Hexagonal Au4InBi from first principles

This crystal was derived from Ni4InBi (P-6m2; itself made from Ni2In by substitution) by replacing Ni by Co, then replacing Co by Au.

Method
The geometry is from PBEsol (VASP, 500 eV cutoff) under symmetry constraints. Values from the machine-learned potential PET-OMat-S follow a separate relaxation.

Computing times, on virtual CPUs of a shared Intel Xeon server
Method | k-points | One run
PBEsol (VASP) | 10×10×7 | 94 s on 1 CPU
SCAN (VASP) | 10×10×7 | 6.9 min on 2 CPUs
PET-OMat-S | n/a | under 1 s on 1 CPU
One run is the wall time to compute the 6-atom cell from scratch, at fixed geometry with those k-points, plus any analysis of its bands, orbitals and charges, which differs between methods.

A machine-learned potential finds that this structure, once disturbed, distorts and gains at least 102 meV per atom. The density of states is a broadened average over interpolated bands, and can be 20% or more from the value at the Fermi level itself.

Structure
The crystal is hexagonal, P-6m2 (No. 187), with a = 4.901 Å, c = 5.800 Å. Its sites are Au 2g (0, 0, 0.257), 1f (2/3, 1/3, 1/2), 1c (1/3, 2/3, 0); In 1d (1/3, 2/3, 1/2); Bi 1e (2/3, 1/3, 0).

Properties
Property | Method and value
Formation energy (eV/atom) | PBEsol gives 0.037, PET-OMat-S gives 0.011
Volume per atom (Å³) | PBEsol gives 20.11, PET-OMat-S gives 21.45
Density of states at E_F (states/eV per atom) | PBEsol gives 0.39

It has no band gap in PBEsol.

Stability
At 0 K, PET-OMat-S finds it unstable, with imaginary vibration at the zone centre (down to 27i cm⁻¹). In PBEsol it is unstable against its elements.